Monoclinic Mg3Gd2Co2 from first principles

This crystal was modelled from Mg3Y2Co2 (C2/m) by replacing Y by Gd.

We optimised the atoms and lattice with plane-wave PBEsol in VASP, keeping the symmetry. For comparison we relaxed it with the machine-learned potential MACE-MPA-0.

Computing times, on virtual CPUs of a shared Intel Xeon server
Method | k-points | One run
PBEsol (VASP) | 9×9×5 | 23 min on 16 CPUs
MACE-MPA-0 | n/a | under 1 s on 1 CPU
One run is the wall time to compute the 7-atom cell from scratch, at fixed geometry with those k-points, plus any analysis of its bands, orbitals and charges, which differs between methods.

PBEsol: Without U the 4f levels lie too near the Fermi level. The density of states is a broadened average over interpolated bands, and can be 20% or more from the value at the Fermi level itself. The spins were started parallel, and another order may lie lower.

The crystal is monoclinic, C2/m (No. 12), with a = 9.969 Å, b = 4.140 Å, c = 6.952 Å, β = 98.6°. Its sites are Mg 2a (0, 0, 0), 4i (0.319, 0, 0.145); Co 4i (0.075, 0, 0.633); Gd 4i (0.629, 0, 0.369).

Property | PBEsol | MACE-MPA-0
Formation energy (eV/atom) | −0.104 | −0.116
Spin moment per atom (μB) | 1.96 | n/a
Volume per atom (Å³) | 20.27 | 21.17
Bulk modulus (GPa) | n/a | 52
Density of states at E_F (states/eV per atom) | 0.77 | n/a

It has no band gap in PBEsol, and the states at the Fermi level are mainly Co d.

At 0 K, MACE-MPA-0 finds no imaginary vibration in a supercell of 56 atoms.